Relaxed structures: Mg5ZnO6

In Mg5ZnO6, one O atom in 12 (site 1 of 3) was replaced by N or P. All runs used one cell of 24 atoms, in which the atoms and the lattice relaxed.

N substituting for O (site 1 of 3) in Mg5ZnO6 (P-4m2), 1 in 12, spin-polarized, relaxed in HSE06 (VASP):
24
Lattice="5.5037 0 5.6112 -0.0137 5.641 5.6247 -5.5311 0 5.6382" pbc="T T T"
O 0.005 0.053 2.81
Mg 0.011 1.425 4.225
Mg 0.011 4.216 4.225
O -0.011 0.044 5.621
O -0.011 5.597 5.621
Mg 1.357 0.001 7.023
Mg 4.123 0.01 7.012
O -2.781 1.4 7.006
Mg 1.357 5.64 7.023
O 2.725 1.402 7.098
O 2.725 4.239 7.098
Mg -2.785 2.82 8.359
Mg 2.709 2.82 8.45
Mg -0.031 1.327 9.835
O -4.111 2.82 9.832
O 1.28 2.82 9.824
O 4.125 2.82 9.817
Mg -0.031 4.314 9.835
N -1.419 2.82 9.877
Zn 2.72 2.82 11.222
Zn -2.72 2.82 11.323
O 2.723 4.241 12.617
Mg -1.408 5.631 12.651
O -0.022 5.588 14.059

N substituting for O (site 1 of 3) in Mg5ZnO6 (P-4m2), 1 in 12, spin-polarized, relaxed in PBEsol (VASP):
24
Lattice="5.5061 0 5.6089 -0.0128 5.651 5.6215 -5.5316 0 5.6341" pbc="T T T"
O 0.005 0.051 2.812
Mg 0.01 1.42 4.231
Mg 0.01 4.231 4.231
O -0.012 0.043 5.621
O -0.012 5.608 5.621
Mg 1.357 0.002 7.017
Mg 4.124 0.01 7.009
O -2.782 1.405 6.992
Mg 1.357 5.649 7.017
O 2.727 1.409 7.08
O 2.727 4.242 7.08
Mg -2.774 2.826 8.358
Mg 2.713 2.826 8.435
Mg -0.042 1.338 9.841
O -4.112 2.826 9.84
O 1.291 2.826 9.823
O 4.127 2.826 9.815
Mg -0.042 4.313 9.841
N -1.424 2.826 9.872
Zn 2.725 2.826 11.217
Zn -2.693 2.826 11.299
O 2.724 4.246 12.601
Mg -1.407 5.641 12.643
O -0.02 5.6 14.055

N substituting for O (site 1 of 3) in Mg5ZnO6 (P-4m2), 1 in 12, spin-polarized, relaxed in r2SCAN (VASP):
24
Lattice="5.4906 0 5.5982 -0.0148 5.6319 5.6128 -5.5202 0 5.6275" pbc="T T T"
O 0.005 0.053 2.806
Mg 0.01 1.42 4.22
Mg 0.01 4.212 4.22
O -0.013 0.043 5.611
O -0.013 5.588 5.611
Mg 1.352 0.002 7.008
Mg 4.113 0.01 6.997
O -2.778 1.398 6.988
Mg 1.352 5.63 7.008
O 2.718 1.401 7.078
O 2.718 4.231 7.078
Mg -2.777 2.816 8.343
Mg 2.702 2.816 8.428
Mg -0.037 1.328 9.819
O -4.104 2.816 9.817
O 1.278 2.816 9.801
O 4.114 2.816 9.796
Mg -0.037 4.304 9.819
N -1.421 2.816 9.856
Zn 2.711 2.816 11.196
Zn -2.706 2.816 11.293
O 2.713 4.234 12.586
Mg -1.408 5.621 12.624
O -0.025 5.579 14.031

P substituting for O (site 1 of 3) in Mg5ZnO6 (P-4m2), 1 in 12, spin-polarized, relaxed in HSE06 (VASP):
24
Lattice="5.8518 0 5.6179 -0.0065 5.6122 5.6245 -5.8648 0 5.6312" pbc="T T T"
O 0.037 0.048 2.803
Mg -0.08 1.413 4.228
O 1.294 2.806 4.193
O 0.019 0.058 5.648
Zn -2.833 2.806 5.606
O 0.019 5.554 5.648
Zn 2.691 2.806 5.734
O -3.016 1.361 6.948
Mg -1.481 0.009 7.036
Mg 1.433 0.026 7.027
Mg -1.481 5.603 7.036
Mg 1.433 5.586 7.027
O 2.873 1.363 7.142
O 2.873 4.249 7.142
Mg -3.328 2.806 8.268
Mg 3.004 2.806 8.445
P -1.518 2.806 9.846
O 1.616 2.806 9.811
O 4.396 2.806 9.817
Mg 5.772 4.199 9.845
Mg 0.388 1.281 9.86
Mg 0.388 4.331 9.86
O 2.836 4.252 12.566
O 0.024 5.564 14.052

P substituting for O (site 1 of 3) in Mg5ZnO6 (P-4m2), 1 in 12, spin-polarized, relaxed in PBEsol (VASP):
24
Lattice="5.8512 0 5.6009 -0.016 5.6173 5.6175 -5.8832 0 5.634" pbc="T T T"
O 0.032 0.05 2.798
Mg -0.089 1.414 4.228
O -1.468 2.809 4.206
O 1.292 2.809 4.197
O 0.001 0.055 5.642
Zn -2.844 2.809 5.606
O 0.001 5.563 5.642
Zn 2.706 2.809 5.716
O -3.032 1.362 6.939
Mg -1.496 0.009 7.024
Mg 1.422 0.028 7.013
Mg 1.422 5.589 7.013
O 2.865 1.366 7.119
O 2.865 4.251 7.119
Mg -3.352 2.809 8.266
Mg 2.994 2.809 8.428
Mg 0.374 1.285 9.85
P -1.536 2.809 9.849
O 1.605 2.809 9.796
Mg 5.762 4.203 9.829
Mg 0.374 4.333 9.85
O 2.819 4.255 12.54
Mg 4.355 5.608 12.625
O 0 5.567 14.033

P substituting for O (site 1 of 3) in Mg5ZnO6 (P-4m2), 1 in 12, spin-polarized, relaxed in r2SCAN (VASP):
24
Lattice="5.838 0 5.596 -0.0132 5.602 5.6097 -5.8645 0 5.6233" pbc="T T T"
O 0.034 0.048 2.795
Mg -0.087 1.41 4.217
O 1.286 2.801 4.183
O 0.008 0.058 5.633
Zn -2.83 2.801 5.596
O 0.008 5.544 5.633
Zn 2.69 2.801 5.713
O -3.023 1.358 6.932
Mg -1.488 0.01 7.016
Mg 1.421 0.028 7.006
Mg -1.488 5.592 7.016
Mg 1.421 5.574 7.006
O 2.86 1.361 7.116
O 2.86 4.241 7.116
Mg -3.338 2.801 8.252
Mg 2.991 2.801 8.417
Mg 0.379 1.28 9.835
P -1.527 2.801 9.835
O 1.607 2.801 9.781
O 4.378 2.801 9.788
Mg 5.751 4.192 9.813
Mg 0.379 4.322 9.835
O 2.815 4.244 12.528
O 0.008 5.554 14.015
